Relaxed structures: Li5Cl4Br

Biaxial strain was applied to Li5Cl4Br in the (010) plane. Positive strain is tensile. The atoms and the rest of the lattice relaxed, so that the only stress is the imposed one.

Li5Cl4Br (Immm), relaxed in PBEsol (VASP):
{"group": "Immm", "cell": {"a": 3.628, "b": 5.144, "c": 18.161}, "sites": [["Br", "2b", 0, 0.5, 0.5], ["Cl", "4j", 0, 0.5, 0.1022], ["Cl", "4j", 0, 0.5, 0.2979], ["Li", "2c", 0, 0, 0.5], ["Li", "4i", 0, 0, 0.1073], ["Li", "4i", 0, 0, 0.3015]]}

Li5Cl4Br (Immm), -1.2% biaxial strain in the (010) plane, relaxed in PBEsol (VASP):
{"group": "Immm", "cell": {"a": 3.585, "b": 5.186, "c": 17.943}, "sites": [["Br", "2b", 0, 0.5, 0.5], ["Cl", "4j", 0, 0.5, 0.1019], ["Cl", "4j", 0, 0.5, 0.2977], ["Li", "2c", 0, 0, 0.5], ["Li", "4i", 0, 0, 0.1073], ["Li", "4i", 0, 0, 0.3015]]}

Li5Cl4Br (Immm), +1.2% biaxial strain in the (010) plane, relaxed in PBEsol (VASP):
{"group": "Immm", "cell": {"a": 3.672, "b": 5.104, "c": 18.379}, "sites": [["Br", "2b", 0, 0.5, 0.5], ["Cl", "4j", 0, 0.5, 0.1025], ["Cl", "4j", 0, 0.5, 0.2981], ["Li", "2c", 0, 0, 0.5], ["Li", "4i", 0, 0, 0.1075], ["Li", "4i", 0, 0, 0.3015]]}

Li5Cl4Br (Immm), +2.4% biaxial strain in the (010) plane, relaxed in PBEsol (VASP):
{"group": "Immm", "cell": {"a": 3.715, "b": 5.067, "c": 18.597}, "sites": [["Br", "2b", 0, 0.5, 0.5], ["Cl", "4j", 0, 0.5, 0.1029], ["Cl", "4j", 0, 0.5, 0.2982], ["Li", "2c", 0, 0, 0.5], ["Li", "4i", 0, 0, 0.1077], ["Li", "4i", 0, 0, 0.3017]]}

Li5Cl4Br (Immm), +2.4% biaxial strain in the (010) plane, other dimensions held, relaxed in PBEsol (VASP):
{"group": "Immm", "cell": {"a": 3.715, "b": 5.144, "c": 18.597}, "sites": [["Br", "2b", 0, 0.5, 0.5], ["Cl", "4j", 0, 0.5, 0.1028], ["Cl", "4j", 0, 0.5, 0.2982], ["Li", "2c", 0, 0, 0.5], ["Li", "4i", 0, 0, 0.1076], ["Li", "4i", 0, 0, 0.3017]]}
